Tetragonal Ca2CoPd2As4 from first principles

The starting structure is that of Ca2Pd3Sb4 (I4/mmm), with the Pd on one of its sites replaced by Co, and Sb replaced by As.

VASP relaxed the atoms and the lattice in PBE, with PBE PAW potentials (Ca_pv, Co, As, Pd), a 520 eV cutoff, Gaussian smearing of 0.1 eV and 6×6×6 k-points along the computed cell's own vectors. The spins are collinear and spin–orbit coupling is left out, so no moment has an orbital part. An atom's moment is the part within a sphere round it, so the atoms' moments needn't add up to the cell's.

Computing times, on virtual CPUs of a shared Intel Xeon server
Method | k-points | Work | Runs | Total CPU time
PBE (VASP) | 6×6×6 | 1 cell of 18 atoms, relaxed | 3 | 2.4 h
A total includes any relaxation, mostly from another method's geometry, and further runs for band edges, spin states, other properties or references, whose cells and meshes can differ.

The PBE formation energy is against the pure elements, each relaxed by the same method, and has no fitted corrections. In a test on known compounds, such values lay typically 0.05 eV per atom from measured enthalpies, and over 0.18 in one case of ten. It doesn't show whether the crystal is stable against other compounds.

The crystal is tetragonal (I4/mmm). Its 18-atom cell in JSON:
{"lattice_angstrom": [[0.0, -4.1905, 0.0], [-4.1905, 0.0, 0.0], [2.0953, -2.0953, -19.6071]], "species": ["Ca", "Ca", "Ca", "Ca", "Co", "Co", "As", "As", "As", "As", "As", "As", "As", "As", "Pd", "Pd", "Pd", "Pd"], "fractional": [[0.8144, 0.1856, 0.3713], [0.1856, 0.8144, 0.6287], [0.9374, 0.0626, 0.1253], [0.0626, 0.9374, 0.8747], [0.653, 0.347, 0.6939], [0.347, 0.653, 0.3061], [0.6246, 0.8754, 0.7508], [0.7114, 0.2886, 0.5772], [0.8754, 0.6246, 0.2492], [0.5383, 0.4617, 0.9234], [0.3754, 0.1246, 0.2492], [0.4617, 0.5383, 0.0766], [0.1246, 0.3754, 0.7508], [0.2886, 0.7114, 0.4228], [0.75, 0.75, 0.5], [0.25, 0.25, 0.5], [0.5, 0.0, 0.0], [0.0, 0.5, 0.0]]}

Spin moments in μB, in the same order of atoms:
PBE: 0.00 0.00 0.00 0.00 0.00 0.00 0.00 0.00 0.00 0.00 0.00 0.00 0.00 0.00 0.00 0.00 0.00 0.00

Property | Method and value
Net spin moment of the 18-atom cell | PBE gives 0.00 μB
Formation energy | PBE gives −0.712 eV/atom
Volume | PBE gives 19.13 Å³ per atom

In PBE the state given has no atom with a moment of 0.1 μB or more, and no gap or one of under 0.1 eV. Its spins started with sizes of 2.5 μB on Co. The crystal was first relaxed from a start with parallel spins, and one other pattern of signs was then tried at that geometry. That ended with much the same moments as the first. An order that wasn't tried may lie lower. The relaxation kept the symmetry of the atoms and their starting spins. Any distortions of under 0.02 Å were then averaged out.